Relaxed structures: In2GaAlN4

The Al and In atoms of In2GaAlN4 were arranged in different patterns on the sites that they share. All patterns used one cell of 16 atoms with 6 of these sites, and the atoms and the lattice relaxed.

In2GaAlN4 (P3m1), P3m1 order with 40% unlike pairs, relaxed in PBE (VASP):
{"group": "P3m1", "cell": {"a": 3.367, "c": 11.062}, "sites": [["Al", "1a", 0, 0, 0.9986], ["Ga", "1a", 0, 0, 0.4989], ["In", "1b", "1/3", "2/3", 0.2468], ["In", "1b", "1/3", "2/3", 0.7522], ["N", "1a", 0, 0, 0.3232], ["N", "1a", 0, 0, 0.829], ["N", "1b", "1/3", "2/3", 0.0474], ["N", "1b", "1/3", "2/3", 0.5538]]}

In2GaAlN4 (P3m1), P3m1 order with 30% unlike pairs, relaxed in PBE (VASP):
{"group": "P3m1", "cell": {"a": 3.368, "c": 22.116}, "sites": [["Al", "1b", "1/3", "2/3", 0.4975], ["Al", "1c", "2/3", "1/3", 0.134], ["Ga", "1b", "1/3", "2/3", 0.2474], ["Ga", "1b", "1/3", "2/3", 0.7474], ["In", "1b", "1/3", "2/3", 0.0097], ["In", "1c", "2/3", "1/3", 0.3734], ["In", "1c", "2/3", "1/3", 0.6207], ["In", "1c", "2/3", "1/3", 0.8732], ["N", "1b", "1/3", "2/3", 0.1096], ["N", "1b", "1/3", "2/3", 0.3354], ["N", "1b", "1/3", "2/3", 0.5824], ["N", "1b", "1/3", "2/3", 0.8354], ["N", "1c", "2/3", "1/3", 0.2196], ["N", "1c", "2/3", "1/3", 0.4732], ["N", "1c", "2/3", "1/3", 0.72], ["N", "1c", "2/3", "1/3", 0.9711]]}

In2GaAlN4 (P3m1), P3m1 order with 20% unlike pairs, relaxed in PBE (VASP):
{"group": "P3m1", "cell": {"a": 3.37, "c": 22.097}, "sites": [["Al", "1c", "2/3", "1/3", 0.1244], ["Al", "1c", "2/3", "1/3", 0.8768], ["Ga", "1b", "1/3", "2/3", 0.2379], ["Ga", "1b", "1/3", "2/3", 0.7636], ["In", "1b", "1/3", "2/3", 0.0001], ["In", "1b", "1/3", "2/3", 0.5], ["In", "1c", "2/3", "1/3", 0.3636], ["In", "1c", "2/3", "1/3", 0.6366], ["N", "1b", "1/3", "2/3", 0.1001], ["N", "1b", "1/3", "2/3", 0.326], ["N", "1b", "1/3", "2/3", 0.5983], ["N", "1b", "1/3", "2/3", 0.8527], ["N", "1c", "2/3", "1/3", 0.2101], ["N", "1c", "2/3", "1/3", 0.4618], ["N", "1c", "2/3", "1/3", 0.7362], ["N", "1c", "2/3", "1/3", 0.9618]]}

In2GaAlN4 (P3m1), P3m1 order with 10% unlike pairs, relaxed in PBE (VASP):
{"group": "P3m1", "cell": {"a": 3.372, "c": 22.072}, "sites": [["Al", "1b", "1/3", "2/3", 0.5107], ["Al", "1c", "2/3", "1/3", 0.6208], ["Ga", "1b", "1/3", "2/3", 0.2602], ["Ga", "1b", "1/3", "2/3", 0.7344], ["In", "1b", "1/3", "2/3", 0.9966], ["In", "1c", "2/3", "1/3", 0.1333], ["In", "1c", "2/3", "1/3", 0.3863], ["In", "1c", "2/3", "1/3", 0.8602], ["N", "1b", "1/3", "2/3", 0.0951], ["N", "1b", "1/3", "2/3", 0.3486], ["N", "1b", "1/3", "2/3", 0.5963], ["N", "1b", "1/3", "2/3", 0.8227], ["N", "1c", "2/3", "1/3", 0.2332], ["N", "1c", "2/3", "1/3", 0.4866], ["N", "1c", "2/3", "1/3", 0.7067], ["N", "1c", "2/3", "1/3", 0.9586]]}
